Relaxed structures: La2Pt4AlGe3

One point defect at a time was put into La2Pt4AlGe3: Pt vacancy (site 1 of 3); Pt vacancy (site 2 of 3). The perfect cell has 30 atoms. Its lattice was held, and the atoms relaxed.

A neutral Pt vacancy (site 1 of 3) in La2Pt4AlGe3 (P-4m2), 30-atom cell, relaxed in r2SCAN:
{"group": "C222", "cell": {"a": 6.164, "b": 18.492, "c": 10.216}, "sites": [["Al", "2c", 0, 0.5, 0.5], ["Al", "4h", 0, 0.1614, 0.5], ["Ge", "2d", 0, 0, 0.5], ["Ge", "4h", 0, 0.3379, 0.5], ["Ge", "4k", 0.25, 0.25, 0.8615], ["Ge", "8l", 0.2434, 0.414, 0.1197], ["La", "4k", 0.25, 0.25, 0.2569], ["La", "8l", 0.2497, 0.0827, 0.7585], ["Pt", "2b", 0, 0.5, 0], ["Pt", "4g", 0, 0.1655, 0], ["Pt", "4g", 0, 0.3241, 0], ["Pt", "4k", 0.25, 0.25, 0.6169], ["Pt", "8l", 0.2491, 0.081, 0.3652]]}

A neutral Pt vacancy (site 1 of 3) in La2Pt4AlGe3 (P-4m2), 30-atom cell, relaxed in PBEsol:
{"group": "C222", "cell": {"a": 6.112, "b": 18.336, "c": 10.177}, "sites": [["Al", "2c", 0, 0.5, 0.5], ["Al", "4h", 0, 0.1633, 0.5], ["Ge", "2d", 0, 0, 0.5], ["Ge", "4h", 0, 0.3364, 0.5], ["Ge", "4k", 0.25, 0.25, 0.8635], ["Ge", "8l", 0.2376, 0.0825, 0.1215], ["La", "4k", 0.25, 0.25, 0.2528], ["La", "8l", 0.2465, 0.4169, 0.7554], ["Pt", "2b", 0, 0.5, 0], ["Pt", "4g", 0, 0.1725, 0], ["Pt", "4g", 0, 0.3349, 0], ["Pt", "4k", 0.25, 0.25, 0.6207], ["Pt", "8l", 0.2494, 0.0817, 0.3668]]}

A neutral Pt vacancy (site 2 of 3) in La2Pt4AlGe3 (P-4m2), 30-atom cell, relaxed in PBEsol:
{"group": "C222", "cell": {"a": 6.112, "b": 18.336, "c": 10.177}, "sites": [["Al", "2c", 0, 0.5, 0.5], ["Al", "4h", 0, 0.1643, 0.5], ["Ge", "2d", 0, 0, 0.5], ["Ge", "4h", 0, 0.3348, 0.5], ["Ge", "4k", 0.25, 0.25, 0.8664], ["Ge", "8l", 0.2338, 0.4189, 0.1227], ["La", "4k", 0.25, 0.25, 0.2514], ["La", "8l", 0.2465, 0.0831, 0.7537], ["Pt", "2a", 0, 0, 0], ["Pt", "4g", 0, 0.1623, 0], ["Pt", "4g", 0, 0.3278, 0], ["Pt", "4k", 0.25, 0.25, 0.624], ["Pt", "8l", 0.2498, 0.4176, 0.3682]]}
